Relaxed structures: In2AlPBi2

Superlattices of In2AlPBi2 and In2BPBi2 were built with (110) interfaces. Each has n planes of Al and then n of B, and n was varied. Indices refer to the conventional cell of the ordered crystal (I-4m2). Each stands free: its atoms and lattice relaxed, so the two kinds of layer share one in-plane lattice. The two pure crystals are given unstrained, in the same structure.

In2AlPBi2 (I-4m2), relaxed in LDA (VASP):
{"group": "I-4m2", "cell": {"a": 4.421, "c": 18.898}, "sites": [["Al", "2b", 0, 0, 0.5], ["Bi", "4f", 0, 0.5, 0.0838], ["In", "4e", 0, 0, 0.1781], ["P", "2d", 0, 0.5, 0.75]]}

In4AlBP2Bi4 (C222), 1 + 1 superlattice, relaxed in PBEsol (GPAW):
{"group": "C222", "cell": {"a": 6.126, "b": 18.64, "c": 6.129}, "sites": [["Al", "2d", 0, 0, 0.5], ["B", "2b", 0, 0.5, 0], ["Bi", "8l", 0.2274, 0.4251, 0.2233], ["In", "4g", 0, 0.1763, 0], ["In", "4h", 0, 0.328, 0.5], ["P", "4k", 0.25, 0.25, 0.7405]]}

In4AlBP2Bi4 (C222), 1 + 1 superlattice, relaxed in LDA (VASP):
{"group": "C222", "cell": {"a": 6.098, "b": 18.555, "c": 6.103}, "sites": [["Al", "2d", 0, 0, 0.5], ["B", "2b", 0, 0.5, 0], ["Bi", "8l", 0.2278, 0.4246, 0.2236], ["In", "4g", 0, 0.1766, 0], ["In", "4h", 0, 0.3277, 0.5], ["P", "4k", 0.25, 0.25, 0.7405]]}

In4AlBP2Bi4 (C222), 2 + 2 superlattice, relaxed in r2SCAN (VASP):
{"group": "C222", "cell": {"a": 6.15, "b": 18.889, "c": 12.283}, "sites": [["Al", "4k", 0.25, 0.25, 0.6366], ["B", "4k", 0.25, 0.25, 0.1127], ["Bi", "4g", 0, 0.1811, 0], ["Bi", "4h", 0, 0.1682, 0.5], ["Bi", "8l", 0.0341, 0.325, 0.2332], ["In", "8l", 0.2483, 0.4219, 0.8781], ["In", "8l", 0.249, 0.0736, 0.3711], ["P", "2b", 0, 0.5, 0], ["P", "2c", 0, 0.5, 0.5], ["P", "4i", 0, 0, 0.2446]]}

In4AlBP2Bi4 (C222), 2 + 2 superlattice, relaxed in PBEsol (GPAW):
{"group": "C222", "cell": {"a": 6.109, "b": 18.771, "c": 12.196}, "sites": [["Al", "4k", 0.25, 0.25, 0.638], ["B", "4k", 0.25, 0.25, 0.1119], ["Bi", "4g", 0, 0.1815, 0], ["Bi", "4h", 0, 0.1681, 0.5], ["Bi", "8l", 0.0368, 0.325, 0.232], ["In", "8l", 0.2485, 0.4218, 0.8783], ["In", "8l", 0.2489, 0.0734, 0.371], ["P", "2b", 0, 0.5, 0], ["P", "2c", 0, 0.5, 0.5], ["P", "4i", 0, 0, 0.2441]]}

In2BPBi2 (I-4m2), relaxed in PBEsol (GPAW):
{"group": "I-4m2", "cell": {"a": 4.171, "c": 18.852}, "sites": [["B", "2b", 0, 0, 0.5], ["Bi", "4f", 0, 0.5, 0.0679], ["In", "4e", 0, 0, 0.1718], ["P", "2d", 0, 0.5, 0.75]]}

In2BPBi2 (I-4m2), relaxed in LDA (VASP):
{"group": "I-4m2", "cell": {"a": 4.156, "c": 18.742}, "sites": [["B", "2b", 0, 0, 0.5], ["Bi", "4f", 0, 0.5, 0.0684], ["In", "4e", 0, 0, 0.1721], ["P", "2d", 0, 0.5, 0.75]]}
